Computed properties of KNaAu2Te2 (Amm2)

KNaAu2Te2 was modelled from KNaAu2Se2 (Amm2) by replacing Se by Te.

Our DFT code relaxed the cell in r2SCAN, with our DFT code's soft PAW datasets, plane waves to 500 eV, Gaussian smearing of 0.02 eV. That geometry also served for G0W0@HSE06 (VASP). A copy was also relaxed with PBEsol (our DFT code).

Computing times, on virtual CPUs of a shared AMD EPYC server
Method | k-points | One run
r2SCAN (our DFT code) | 4×5×5 | 78 s on 1 CPU
PBEsol (our DFT code) | 4×5×5 | 43 s on 1 CPU
r2SCAN+D3(BJ) (our DFT code) | 4×5×5 | 48 s on 1 CPU
DD-r2SCANH (our DFT code) | 2×3×3 | 96 s on 1 CPU
HSE06 (our DFT code) | 3×3×3 | 63 s on 1 CPU
G0W0@HSE06 (VASP) | 2×2×2 | not given
One run is the wall time to compute the 6-atom cell from scratch, at fixed geometry with those k-points, plus any analysis of its bands, orbitals and charges, which differs between methods. One run of DD-r2SCANH (our DFT code) leaves out the run for its permittivity. Semilocal runs correct the energies, forces and stresses of HSE06 (our DFT code) for a coarse k-mesh, and a single run's time leaves them out.

A machine-learned potential finds that this structure, once disturbed, distorts and gains at least 7 meV per atom. The G0W0@HSE06 gap is rough, as its basis and k-mesh aren't fully converged. Spin-orbit coupling is left out of the properties listed below, though the crystal holds Te.

data_KNaAu2Te2
_symmetry_space_group_name_H-M 'Amm2'
_symmetry_Int_Tables_number 38
_cell_length_a 7.106
_cell_length_b 6.605
_cell_length_c 8.494
_cell_angle_alpha 90
_cell_angle_beta 90
_cell_angle_gamma 90
loop_
_atom_site_label
_atom_site_fract_x
_atom_site_fract_y
_atom_site_fract_z
Na1 0.5 0 0.6715
K1 0 0 0.0165
Te1 0 0 0.6056
Te2 0.5 0 0.1585
Au1 0.2456 0 0.3782

Property | r2SCAN | G0W0@HSE06 | PBEsol
Band gap (eV) | 1.87 | 2.62 | 1.19
Formation energy (eV/atom) | −0.663 | n/a | −0.485
Volume per atom (Å³) | 33.22 | n/a | 32.03
Harmonic-mean electron mass (m_e) | 0.448 | n/a | 0.376
Harmonic-mean hole mass (m_e) | 0.62 | n/a | 0.54

In r2SCAN the gap is indirect; the valence edge is mainly Te p. Local-orbital vdW-DF in the program SIESTA disagrees on the harmonic-mean electron mass, giving 0.612 m_e. VdW-DF2 in the program VASP has no result, as it relaxes the parent to another structure.

At 0 K, r2SCAN finds a vibration that is very soft or unstable.